Relaxed structures: Al2CS

Biaxial strain was applied to Al2CS in the (0001) plane. Positive strain is tensile. Indices refer to the conventional cell of the ordered crystal (R3m). The atoms and the rest of the lattice relaxed, so that the only stress is the imposed one.

Al2CS (R3m), -1% biaxial strain in the (0001) plane, relaxed in PBE (VASP):
{"group": "R3m", "cell": {"a": 3.421, "c": 18.31}, "sites": [["Al", "3a", 0, 0, 0.0217], ["Al", "3a", 0, 0, 0.4793], ["C", "3a", 0, 0, 0.1261], ["S", "3a", 0, 0, 0.6229]]}

Al2CS (R3m), -1% biaxial strain in the (0001) plane, relaxed in PBEsol (ABINIT):
{"group": "R3m", "cell": {"a": 3.403, "c": 18.111}, "sites": [["Al", "3a", 0, 0, 0.0214], ["Al", "3a", 0, 0, 0.4802], ["C", "3a", 0, 0, 0.1266], ["S", "3a", 0, 0, 0.6218]]}

Al2CS (R3m), -2% biaxial strain in the (0001) plane, relaxed in PBE (VASP):
{"group": "R3m", "cell": {"a": 3.386, "c": 18.385}, "sites": [["Al", "3a", 0, 0, 0.022], ["Al", "3a", 0, 0, 0.4794], ["C", "3a", 0, 0, 0.1259], ["S", "3a", 0, 0, 0.6227]]}

Al2CS (R3m), -2% biaxial strain in the (0001) plane, relaxed in PBEsol (ABINIT):
{"group": "R3m", "cell": {"a": 3.369, "c": 18.184}, "sites": [["Al", "3a", 0, 0, 0.5196], ["Al", "3a", 0, 0, 0.9783], ["C", "3a", 0, 0, 0.8737], ["S", "3a", 0, 0, 0.3785]]}

Al2CS (R3m), -3% biaxial strain in the (0001) plane, relaxed in PBE (VASP):
{"group": "R3m", "cell": {"a": 3.352, "c": 18.459}, "sites": [["Al", "3a", 0, 0, 0.0223], ["Al", "3a", 0, 0, 0.4796], ["C", "3a", 0, 0, 0.1256], ["S", "3a", 0, 0, 0.6225]]}

Al2CS (R3m), -3% biaxial strain in the (0001) plane, relaxed in PBEsol (ABINIT):
{"group": "R3m", "cell": {"a": 3.334, "c": 18.257}, "sites": [["Al", "3a", 0, 0, 0.5194], ["Al", "3a", 0, 0, 0.978], ["C", "3a", 0, 0, 0.8739], ["S", "3a", 0, 0, 0.3787]]}

Al2CS (R3m), -3% biaxial strain in the (0001) plane, other dimensions held, relaxed in PBE (VASP):
{"group": "R3m", "cell": {"a": 3.352, "c": 18.232}, "sites": [["Al", "3a", 0, 0, 0.022], ["Al", "3a", 0, 0, 0.4802], ["C", "3a", 0, 0, 0.1261], ["S", "3a", 0, 0, 0.6217]]}

Al2CS (R3m), -3% biaxial strain in the (0001) plane, other dimensions held, relaxed in PBEsol (ABINIT):
{"group": "R3m", "cell": {"a": 3.334, "c": 18.034}, "sites": [["Al", "3a", 0, 0, 0.5189], ["Al", "3a", 0, 0, 0.9783], ["C", "3a", 0, 0, 0.8734], ["S", "3a", 0, 0, 0.3793]]}
